Relaxed structures: Pd7Cu4Ga

In Pd7Cu4Ga, one Pd atom in 21 (next to 6 Cu and 8 Pd) was replaced by Rh, Ag or Pt. All runs used one cell of 36 atoms, in which the atoms and the lattice relaxed.

Rh substituting for Pd (next to 6 Cu and 8 Pd) in Pd7Cu4Ga (P-3m1), 1 in 21, relaxed in r2SCAN:
{"group": "P-31m", "cell": {"a": 7.387, "c": 10.432}, "sites": [["Cu", "6k", 0, 0.332, 0.9105], ["Cu", "6k", 0, 0.3334, 0.6754], ["Ga", "1b", 0, 0, 0.5], ["Ga", "2d", "1/3", "2/3", 0.5], ["Pd", "2c", "1/3", "2/3", 0], ["Pd", "2e", 0, 0, 0.262], ["Pd", "4h", "1/3", "2/3", 0.2638], ["Pd", "6k", 0, 0.3329, 0.4218], ["Pd", "6k", 0, 0.3331, 0.1537], ["Rh", "1a", 0, 0, 0]]}

Rh substituting for Pd (next to 6 Cu and 8 Pd) in Pd7Cu4Ga (P-3m1), 1 in 21, relaxed in PBEsol:
{"group": "P-31m", "cell": {"a": 7.342, "c": 10.369}, "sites": [["Cu", "6k", 0, 0.3324, 0.91], ["Cu", "6k", 0, 0.3334, 0.675], ["Ga", "1b", 0, 0, 0.5], ["Ga", "2d", "1/3", "2/3", 0.5], ["Pd", "2c", "1/3", "2/3", 0], ["Pd", "2e", 0, 0, 0.2609], ["Pd", "4h", "1/3", "2/3", 0.2625], ["Pd", "6k", 0, 0.3329, 0.4209], ["Pd", "6k", 0, 0.333, 0.1536], ["Rh", "1a", 0, 0, 0]]}

Ag substituting for Pd (next to 6 Cu and 8 Pd) in Pd7Cu4Ga (P-3m1), 1 in 21, relaxed in r2SCAN:
{"group": "P-31m", "cell": {"a": 7.396, "c": 10.474}, "sites": [["Ag", "1a", 0, 0, 0], ["Cu", "6k", 0, 0.3336, 0.6754], ["Cu", "6k", 0, 0.3385, 0.9095], ["Ga", "1b", 0, 0, 0.5], ["Ga", "2d", "1/3", "2/3", 0.5], ["Pd", "2c", "1/3", "2/3", 0], ["Pd", "2e", 0, 0, 0.2661], ["Pd", "4h", "1/3", "2/3", 0.2636], ["Pd", "6k", 0, 0.3308, 0.154], ["Pd", "6k", 0, 0.3335, 0.4226]]}

Ag substituting for Pd (next to 6 Cu and 8 Pd) in Pd7Cu4Ga (P-3m1), 1 in 21, relaxed in PBEsol:
{"group": "P-31m", "cell": {"a": 7.35, "c": 10.403}, "sites": [["Ag", "1a", 0, 0, 0], ["Cu", "6k", 0, 0.3335, 0.6751], ["Cu", "6k", 0, 0.3377, 0.9094], ["Ga", "1b", 0, 0, 0.5], ["Ga", "2d", "1/3", "2/3", 0.5], ["Pd", "2c", "1/3", "2/3", 0], ["Pd", "2e", 0, 0, 0.2649], ["Pd", "4h", "1/3", "2/3", 0.2625], ["Pd", "6k", 0, 0.3314, 0.1543], ["Pd", "6k", 0, 0.3335, 0.4217]]}

Pt substituting for Pd (next to 6 Cu and 8 Pd) in Pd7Cu4Ga (P-3m1), 1 in 21, relaxed in r2SCAN:
{"group": "P-31m", "cell": {"a": 7.391, "c": 10.452}, "sites": [["Cu", "6k", 0, 0.3324, 0.9106], ["Cu", "6k", 0, 0.3339, 0.6756], ["Ga", "1b", 0, 0, 0.5], ["Ga", "2d", "1/3", "2/3", 0.5], ["Pd", "2c", "1/3", "2/3", 0], ["Pd", "2e", 0, 0, 0.264], ["Pd", "4h", "1/3", "2/3", 0.2641], ["Pd", "6k", 0, 0.3332, 0.4224], ["Pd", "6k", 0, 0.334, 0.1543], ["Pt", "1a", 0, 0, 0]]}

Pt substituting for Pd (next to 6 Cu and 8 Pd) in Pd7Cu4Ga (P-3m1), 1 in 21, relaxed in PBEsol:
{"group": "P-31m", "cell": {"a": 7.346, "c": 10.384}, "sites": [["Cu", "6k", 0, 0.333, 0.9102], ["Cu", "6k", 0, 0.3338, 0.6752], ["Ga", "1b", 0, 0, 0.5], ["Ga", "2d", "1/3", "2/3", 0.5], ["Pd", "2c", "1/3", "2/3", 0], ["Pd", "2e", 0, 0, 0.2629], ["Pd", "4h", "1/3", "2/3", 0.2628], ["Pd", "6k", 0, 0.3332, 0.4214], ["Pd", "6k", 0, 0.3336, 0.1543], ["Pt", "1a", 0, 0, 0]]}
